Computed properties of HfRhPtAl (I-4m2)

The starting structure is a calculated one from the Alexandria database (agm005182015).

How was it computed?
The DFT code relaxed the cell in PBEsol, with the DFT code's soft PAW datasets, plane waves to 420 eV, Gaussian smearing of 0.1 eV. A copy was also relaxed with the hybrid HSE06.

Computing times, on virtual CPUs of a shared AMD EPYC server
Method | k-points | One run
PBEsol | 12×12×12 | 57 s on 1 CPU
r2SCAN | 12×12×12 | 82 s on 1 CPU
HSE06 | 10×10×10 | 80 s on 8 CPUs
PBEsol+DMFT (w2dynamics) | 14×14×14 | not given
One run is the wall time to compute the 4-atom cell from scratch, at fixed geometry with those k-points, plus any analysis of its bands, orbitals and charges, which differs between methods. DMFT's k-points and times are for primitive cells, which can have fewer atoms, and one run covers its bands and all the iterations of its loop.

The plasma energy is the unscreened one, from the bands' slopes on the Fermi surface, which was sampled on a fine grid of its own, and not on the k-mesh. It is not the plasmon's energy, which is shifted by transitions between bands. Among metals that have been measured, Drude fits to optical data mostly come within 10% of such values for simple and noble metals. They are up to about 40% lower for transition metals and their compounds, and lower still for strongly correlated ones. The mean over directions is a root mean square, and can be far from the value in any one direction: here the values in the basal plane and along c differ by a factor of up to 1.9. Spin-orbit coupling can matter with Hf and Pt: in tests on metals with 5d elements, it lowered the plasma energy by 5% typically and 17% at most. The product ρλ of resistivity and mean free path follows from the Fermi surface alone, which was sampled on a fine grid of its own, and not on the k-mesh. It assumes one mean free path λ for all electrons, and gives neither ρ nor λ by itself. The smaller it is, the less resistivity a thin film's or wire's surfaces add. As a guide to real films it is rough: among metals that have been measured, fits to resistivity against thickness match it for some, and are larger for most, at times tenfold. The mean over directions is a harmonic one, and can be far from the value in any one direction: here the values in the basal plane and along c differ by a factor of up to 3.2. Spin-orbit coupling can matter with Hf and Pt: in tests on W and Pt, it raised ρλ by 10 to 25%. HSE06 tends to make a metal's bands too wide and its moments too large, so a GGA is often nearer to measurement.

Where are the atoms?
data_HfRhPtAl
_symmetry_space_group_name_H-M 'I-4m2'
_symmetry_Int_Tables_number 119
_cell_length_a 4.096
_cell_length_b 4.096
_cell_length_c 7.404
_cell_angle_alpha 90
_cell_angle_beta 90
_cell_angle_gamma 90
loop_
_atom_site_label
_atom_site_fract_x
_atom_site_fract_y
_atom_site_fract_z
Al1 0 0 0.5
Rh1 0.5 0 0.25
Hf1 0 0 0
Pt1 0 0.5 0.25

What is known of its stability?
At 0 K, the machine-learned potential PET-OMat-S finds no imaginary vibration in a supercell of 32 atoms.

What does the calculation predict?
Property | PBEsol | HSE06
Formation energy (eV/atom) | −1.013 | −1.221
Volume per atom (Å³) | 15.53 | 15.68
Drude plasma energy (mean over directions), in eV | 2.54 | n/a
Resistivity times mean free path, ρλ (mean over directions), in 10⁻¹⁶ Ω m² | 40.7 | n/a

It has no band gap in PBEsol. It has none in HSE06 either. Dynamical mean-field theory (PBEsol+DMFT in w2dynamics; U = 4.5 eV and J = 0.67 eV on Rh d) describes the paramagnet at 600 K. Such results depend on U and J. The paramagnet is a Fermi liquid. It has a mass enhancement of 1.0 and no large unscreened d moment.